Crystal record: Ni3As4O6F6 (I-43m)

The starting structure is that of Zn3Sb4O6F6 (I-43m), with Zn replaced by Ni, and Sb replaced by As.

VASP relaxed the atoms and the lattice in PBE+U, with PBE PAW potentials (O, F, Ni_pv, As), a 520 eV cutoff, Gaussian smearing of 0.05 eV, U = 6.2 eV on Ni d and 4×4×4 k-points along the computed cell's own vectors. r2SCAN was run once at that geometry, with no U, from the same starting spins. The spins are collinear and spin–orbit coupling is left out, so no moment has an orbital part. An atom's moment is the part within a sphere round it, so the atoms' moments needn't add up to the cell's. In a test, such moments on V to Ni lay typically 0.2 to 0.4 μB from measured ordered moments. In a test, a search of spin orders like the one below ended with antiparallel spins for three in four known antiferromagnets, and with parallel ones for seven in eight ferromagnets.

Computing times, on virtual CPUs of a shared Intel Xeon server
Method | k-points | Work | Runs | Total CPU time
PBE+U (VASP) | 4×4×4 | 1 cell of 19 atoms, relaxed | 5 | 66 min
r2SCAN (VASP) | 4×4×4 | 1 cell of 19 atoms, fixed geometry | 1 | 72 min
A total includes any relaxation, mostly from another method's geometry, and further runs for band edges, spin states, other properties or references, whose cells and meshes can differ.

A machine-learned potential finds that the relaxed structure, once disturbed, distorts and gains about 8 meV per atom or more. The PBE+U formation energy is against the pure elements, each relaxed by the same method but with no U on Ni. It includes the fitted corrections of Wang et al. (2021) that the Materials Project uses: −0.687 eV for each O, −0.462 eV for each F and −2.541 eV for each Ni. In a test on known compounds, such values lay typically 0.05 eV per atom from measured enthalpies, and over 0.18 in one case of ten. It doesn't show whether the crystal is stable against other compounds.

The crystal is cubic (I-43m). Its 19-atom cell in extended XYZ format, in Å:
19
Lattice="-4.0216 4.0216 4.0216 4.0216 -4.0216 4.0216 4.0216 4.0216 -4.0216" pbc="T T T"
O 6.1 0 0
O 0 1.944 0
O 1.944 0 0
O 0 6.1 0
O 0 0 1.944
O 0 0 6.1
F 4.022 0 2.011
F 0 4.022 2.011
F 2.011 4.022 0
F 2.011 0 4.022
F 0 2.011 4.022
F 4.022 2.011 0
Ni 4.022 0 0
Ni 0 4.022 0
Ni 0 0 4.022
As -1.192 1.192 1.192
As 1.192 1.192 -1.192
As 1.192 -1.192 1.192
As 2.83 2.83 2.83

Spin moments in μB, in the same order of atoms:
PBE+U: 0.02 0.02 0.02 0.02 −0.01 −0.01 0.04 0.04 0.00 0.00 0.00 0.00 1.83 1.83 −1.82 0.00 0.00 0.00 0.00
r2SCAN: 0.03 0.03 0.03 0.03 −0.02 −0.02 0.06 0.06 0.00 0.00 0.00 0.00 1.75 1.75 −1.72 0.00 0.00 0.00 0.00

Property | Method and value
Net spin moment of the 19-atom cell | PBE+U gives 2.00 μB, r2SCAN gives 2.00 μB
Formation energy | PBE+U gives −1.939 eV/atom
Volume | PBE+U gives 13.69 Å³ per atom

In PBE+U the state given has antiparallel spins that don't cancel, and a gap at the computed k-points. Its spins started with sizes of 3 μB on Ni. The crystal was first relaxed from a start with parallel spins, and one other pattern of signs was then tried at that geometry. That lay 25 meV per atom of Ni below the first state, so it was relaxed in its turn and is the one given. The first had parallel spins, with a net moment of 6.00 μB for this cell. An order that wasn't tried may lie lower. The relaxation kept the symmetry of the atoms and their starting spins. Any distortions of under 0.02 Å were then averaged out.